Crystal record: CoFeAs (F-43m)

CoFeAs was derived from CoNiAs (P-62m) by relaxing it anew from a structure of space group F-43m, then replacing Ni by Fe.

Method
The geometry is from r2SCAN (VASP, 500 eV cutoff) under symmetry constraints. Single-point runs followed with rSCAN (GPAW). Values from PBEsol (VASP) and the machine-learned potential PET-OMat-S follow a separate relaxation.

Computing times, on virtual CPUs of a shared Intel Xeon server
Method | k-points | One run
r2SCAN (VASP) | 13×13×13 | not given
r2SCAN (GPAW) | 13×13×13 | 5.6 min on 2 CPUs
PBEsol (VASP) | 13×13×13 | not given
r2SCAN+SOC (VASP) | 13×13×13 | not given
rSCAN (GPAW) | 13×13×13 | 5.3 min on 2 CPUs
MS-B86bl (VASP) | 13×13×13 | not given
RPA@PBEsol (VASP) | n/a | not given
PET-OMat-S | n/a | under 1 s on 1 CPU
PBEsol+DMFT (w2dynamics) | 20×20×20 | not given
One run is the wall time to compute the 3-atom cell from scratch, at fixed geometry with those k-points, plus any analysis of its bands, orbitals and charges, which differs between methods. The RPA's time for a cell covers about twenty starts of its program, on the primitive cell and several k-meshes, which count as one run. DMFT's k-points and times are for primitive cells, which can have fewer atoms, and one run covers its bands and all the iterations of its loop.

r2SCAN tends to overstate a metal's moments. The Fermi velocity is from interpolated bands, which at times puts it 10 to 20% too low. The density of states is a broadened average over interpolated bands, and can be 20% or more from the value at the Fermi level itself. Bulk CoFeAs was computed with parallel spins. At its relaxed geometry under PBEsol, the lower of two antiparallel starts ends about 15 meV per magnetic atom higher, and no other order was tried. That test may not hold for r2SCAN, which finds much larger moments.

Structure
Cubic, F-43m (No. 216), with a = 5.450 Å
Co 4a (0, 0, 0)
Fe 4b (0, 0, 1/2)
As 4c (1/4, 1/4, 1/4)

Stability
At 0 K, r2SCAN finds it unstable against strain, though PBEsol finds no imaginary vibration at the zone centre. In r2SCAN it is unstable against its elements. The RPA's numerical error is about 5 meV per atom in a crystal with a clear gap and 15 in one without (40 in a magnetic metal), or at times three times that, so it doesn't resolve smaller differences. Its formation energies count from magnetic elements whose own energies can be 0.1 to 0.2 eV per atom off. In RPA@PBEsol (VASP), at the r2SCAN geometry and so with some strain energy, this crystal's formation energy from the elements is 0.052 eV/atom.

Properties
Property | Method and value
Formation energy (eV/atom) | PBEsol gives −0.042, PET-OMat-S gives 0.011
Spin moment per atom (μB) | PBEsol gives 0.39, rSCAN gives 1.05
Volume per atom (Å³) | PBEsol gives 12.78, PET-OMat-S gives 13.35
Density of states at E_F (states/eV per atom) | PBEsol gives 1.21, rSCAN gives 1.39
Highest phonon at Γ (cm⁻¹) | PBEsol gives 303, PET-OMat-S gives 278
Mean Fermi velocity (10⁵ m/s) | PBEsol gives 2.7, rSCAN gives 2.7

The hybrid HSE06 in the program VASP has no result, as it failed a test of convergence. Dynamical mean-field theory (PBEsol+DMFT in w2dynamics; U = 7.3 eV and J = 0.88 eV on Co d; U = 6.6 eV and J = 0.82 eV on Fe d; a static U of 2 eV on As p) describes the paramagnet at 600 K. Such results depend on U and J, and some true Mott insulators stay metals. The paramagnet is a metal whose quasiparticles are damped, so its mass enhancement is rough. It has a mass enhancement of 2.3 and unscreened d moments of up to 1.2 μB.